Relaxed structures: Li4AgCl5

Films of Li4AgCl5 with (100) faces were cut to different thicknesses. Each has the bulk's composition, and bare surfaces. Indices refer to the conventional cell of the ordered crystal (I4/mmm). On the cubic axes of the simpler crystal in which Li and Ag aren't told apart, (100) is of the type {110}. The in-plane lattice was held at the bulk's, and all atoms relaxed.

The (100) surface of Li4AgCl5 (I4/mmm), 3.7 Å film, relaxed in PBE (Quantum ESPRESSO):
20
Lattice="26.5803 0 0 0 3.7479 0 0 0 14.8717" pbc="T T F"
Cl 0 1.874 6.279
Cl 10.718 1.874 6.388
Cl 15.863 1.874 6.388
Cl 5.345 1.874 6.555
Ag 13.29 1.874 6.624
Cl 21.235 1.874 6.555
Li 7.759 1.874 7.036
Li 18.822 1.874 7.036
Li 2.299 1.874 7.139
Li 24.281 1.874 7.139
Li 10.991 0 7.732
Li 15.589 0 7.732
Li 5.532 0 7.836
Li 21.049 0 7.836
Ag 0 0 8.248
Cl 7.945 0 8.316
Cl 18.635 0 8.316
Cl 2.572 0 8.484
Cl 24.008 0 8.484
Cl 13.29 0 8.593

The (100) surface of Li4AgCl5 (I4/mmm), 5.6 Å film, relaxed in PBE (Quantum ESPRESSO):
30
Lattice="26.5803 0 0 0 3.7479 0 0 0 16.7433" pbc="T T F"
Cl 0 1.874 6.443
Ag 13.29 1.874 6.41
Cl 10.622 1.874 6.526
Cl 15.959 1.874 6.526
Cl 5.496 1.874 6.573
Cl 21.085 1.874 6.573
Li 2.945 1.874 6.821
Li 8.036 1.874 6.802
Li 18.544 1.874 6.802
Li 23.635 1.874 6.821
Ag 0 0 8.372
Cl 2.956 0 8.372
Li 5.506 0 8.372
Cl 8.084 0 8.372
Li 10.767 0 8.372
Cl 13.29 0 8.372
Li 15.814 0 8.372
Cl 18.497 0 8.372
Li 21.075 0 8.372
Cl 23.625 0 8.372
Li 2.945 1.874 9.922
Li 8.036 1.874 9.942
Li 18.544 1.874 9.942
Li 23.635 1.874 9.922
Cl 5.496 1.874 10.17
Cl 10.622 1.874 10.217
Cl 15.959 1.874 10.217
Cl 21.085 1.874 10.17
Cl 0 1.874 10.301
Ag 13.29 1.874 10.333

The (100) surface of Li4AgCl5 (I4/mmm), 7.5 Å film, relaxed in PBE (Quantum ESPRESSO):
40
Lattice="26.5803 0 0 0 3.7479 0 0 0 18.615" pbc="T T F"
Cl 0 1.874 5.159
Li 2.237 1.874 5.661
Li 24.344 1.874 5.661
Cl 6.415 1.874 6.392
Cl 20.165 1.874 6.392
Cl 2.95 0 6.673
Cl 23.631 0 6.673
Cl 10.896 1.874 6.901
Ag 13.29 1.874 6.913
Cl 15.684 1.874 6.901
Ag 0 0 7.209
Li 5.302 0 7.198
Li 21.278 0 7.198
Li 8.267 1.874 7.701
Li 18.313 1.874 7.701
Li 10.929 0 8.416
Li 15.651 0 8.416
Cl 8.67 0 9.057
Cl 17.911 0 9.057
Cl 0 1.874 9.185
Cl 13.29 0 9.43
Cl 4.621 1.874 9.558
Cl 21.96 1.874 9.558
Li 2.361 1.874 10.199
Li 24.219 1.874 10.199
Li 5.023 0 10.914
Li 21.557 0 10.914
Li 7.988 1.874 11.417
Ag 13.29 1.874 11.406
Li 18.592 1.874 11.417
Ag 0 0 11.702
Cl 2.394 0 11.714
Cl 24.187 0 11.714
Cl 10.341 1.874 11.942
Cl 16.24 1.874 11.942
Cl 6.875 0 12.223
Cl 19.705 0 12.223
Li 11.054 0 12.954
Li 15.527 0 12.954
Cl 13.29 0 13.456
